Magnetic moments of LaCrAl4 (Pmma)

The starting structure is that of LaCoAl4 (Pmma), with Co replaced by Cr.

Method
VASP relaxed the atoms and the lattice in PBE, with PBE PAW potentials (Al, Cr_pv, La), a 520 eV cutoff, Gaussian smearing of 0.1 eV and 4×6×4 k-points along the computed cell's own vectors. The spins are collinear and spin–orbit coupling is left out, so no moment has an orbital part. An atom's moment is the part within a sphere round it, so the atoms' moments needn't add up to the cell's. In a test, such moments on V to Ni lay typically 0.2 to 0.4 μB from measured ordered moments. In a test, a search of spin orders like the one below ended with antiparallel spins for three in four known antiferromagnets, and with parallel ones for seven in eight ferromagnets.

Computing times, on virtual CPUs of a shared server
Method | k-points | Work | Runs | Total CPU time
PBE (VASP) | 4×6×4 | 1 cell of 12 atoms, relaxed | 7 | 5.8 h
A total includes any relaxation, mostly from another method's geometry, and further runs for band edges, spin states, other properties or references, whose cells and meshes can differ.

The PBE formation energy is against the pure elements, each relaxed by the same method, and has no fitted corrections. In a test on known compounds, such values lay typically 0.05 eV per atom from measured enthalpies, and over 0.18 in one case of ten. It doesn't show whether the crystal is stable against other compounds.

Structure
The crystal is orthorhombic (Pmma). Its 12-atom cell in POSCAR format:
LaCrAl4
1.0
7.8947 0 0
0 4.1699 0
0 0 7.0461
Al Cr La
8 2 2
Direct
0.5 0 0
0 0 0
0.75 0.5 0.9626
0.25 0.5 0.0374
0.0628 0.5 0.7011
0.9372 0.5 0.2989
0.4372 0.5 0.7011
0.5628 0.5 0.2989
0.75 0 0.2035
0.25 0 0.7965
0.75 0 0.6212
0.25 0 0.3788

Spin moments in μB, in the same order of atoms:
PBE: −0.02 −0.02 0.00 0.00 0.00 0.00 0.00 0.00 2.14 2.14 0.03 0.03

Results
Net spin moment of the 12-atom cell: PBE gives 4.73 μB
Formation energy: PBE gives −0.264 eV/atom
Volume: PBE gives 19.33 Å³ per atom

In PBE the state given has parallel spins, and no gap or one of under 0.1 eV. Its spins started with sizes of 3 μB on Cr. The crystal was first relaxed from a start with parallel spins, and two other patterns of signs were then tried at that geometry. The first state is the one given. The nearest other had antiparallel spins that cancel, and lay 44 meV per atom of Cr above it. An order that wasn't tried may lie lower. The relaxation kept the symmetry of the atoms and their starting spins. Any distortions of under 0.02 Å were then averaged out.